Nb2Si4C3Ge3 (P3m1)

Nb2Si4C3Ge3 was built from Sn2Si4C3Ge3 (P3m1; itself made from SiGe by substitution) by replacing Sn by Nb.

We optimised the atoms and lattice with plane-wave PBEsol in GPAW, keeping the symmetry. For comparison we relaxed it with the machine-learned potential PET-OMAD-S.

Computing times, on virtual CPUs of a shared server
Method | k-points | One run
PBEsol (GPAW) | 11×11×2 | 3.2 min on 2 CPUs
PET-OMAD-S | n/a | under 1 s on 1 CPU
One run is the wall time to compute the 12-atom cell from scratch, at fixed geometry with those k-points, plus any analysis of its bands, orbitals and charges, which differs between methods.

The density of states is a broadened average over interpolated bands, and can be 20% or more from the value at the Fermi level itself. The formation energy's elemental references include diamond-cubic C.

{"space_group": "P3m1 (No. 156)", "abc_angstrom": [3.647, 3.647, 17.031], "angles": [90, 90, 120], "sites": [["C", "1a", 0, 0, 0.8303], ["C", "1b", 0.3333, 0.6667, 0.6956], ["C", "1a", 0, 0, 0.1605], ["Si", "1a", 0, 0, 0.3845], ["Si", "1b", 0.3333, 0.6667, 0.5862], ["Si", "1a", 0, 0, 0.0474], ["Si", "1b", 0.3333, 0.6667, 0.1871], ["Ge", "1b", 0.3333, 0.6667, 0.9811], ["Ge", "1a", 0, 0, 0.5245], ["Ge", "1b", 0.3333, 0.6667, 0.3295], ["Nb", "1a", 0, 0, 0.7005], ["Nb", "1b", 0.3333, 0.6667, 0.8229]]}

Formation energy (eV/atom): PBEsol gives 0.204, PET-OMAD-S gives 0.179
Volume per atom (Å³): PBEsol gives 16.34, PET-OMAD-S gives 16.38
Bulk modulus (GPa): PET-OMAD-S gives 114
Density of states within 0.4 eV of E_F (states/eV per atom): PBEsol gives 0.31

It has no band gap in PBEsol.

At 0 K, PET-OMAD-S finds no imaginary vibration in a supercell of 48 atoms. In PBEsol it is unstable against its elements.